Relaxed structures: KAgCl3

In KAgCl3, a fraction x of the K atoms was replaced by Rb. Every composition used one cell of 10 atoms with 2 of these sites, and the atoms and the lattice relaxed.

KAgCl3 (C2/c), relaxed in BEEF-vdW (VASP) (doubtful: it relaxed to a cell whose proportions differ from the given one's by over 8%):
{"group": "C2/c", "cell": {"a": 16.008, "b": 4.645, "c": 9.871, "beta": 121.26}, "sites": [["Ag", "4a", 0, 0, 0], ["Cl", "4e", 0, 0.1116, 0.25], ["Cl", "8f", 0.1521, 0.2604, 0.1063], ["K", "4d", 0.25, 0.25, 0.5]]}

RbKAg2Cl6 (P-1), relaxed in PBEsol (VASP):
{"group": "P-1", "cell": {"a": 4.438, "b": 8.041, "c": 8.963, "alpha": 103.29, "beta": 102.92, "gamma": 104.51}, "sites": [["Ag", "1a", 0, 0, 0], ["Ag", "1h", 0.5, 0.5, 0.5], ["Cl", "2i", 0.2065, 0.2504, 0.2454], ["Cl", "2i", 0.2893, 0.6978, 0.3876], ["Cl", "2i", 0.3194, 0.1686, 0.8785], ["K", "1b", 0, 0, 0.5], ["Rb", "1c", 0, 0.5, 0]]}

RbKAg2Cl6 (P-1), relaxed in BEEF-vdW (VASP):
{"group": "P-1", "cell": {"a": 4.646, "b": 8.397, "c": 9.291, "alpha": 104.13, "beta": 102.57, "gamma": 105.21}, "sites": [["Ag", "1a", 0, 0, 0], ["Ag", "1h", 0.5, 0.5, 0.5], ["Cl", "2i", 0.1747, 0.2505, 0.243], ["Cl", "2i", 0.297, 0.7011, 0.3982], ["Cl", "2i", 0.3079, 0.1752, 0.8823], ["K", "1b", 0, 0, 0.5], ["Rb", "1c", 0, 0.5, 0]]}

RbAgCl3 (C2/c), relaxed in PBEsol (VASP):
{"group": "C2/c", "cell": {"a": 15.662, "b": 4.571, "c": 9.815, "beta": 121.42}, "sites": [["Ag", "4a", 0, 0, 0], ["Cl", "4e", 0, 0.0415, 0.75], ["Cl", "8f", 0.1479, 0.2704, 0.6134], ["Rb", "4c", 0.25, 0.25, 0]]}
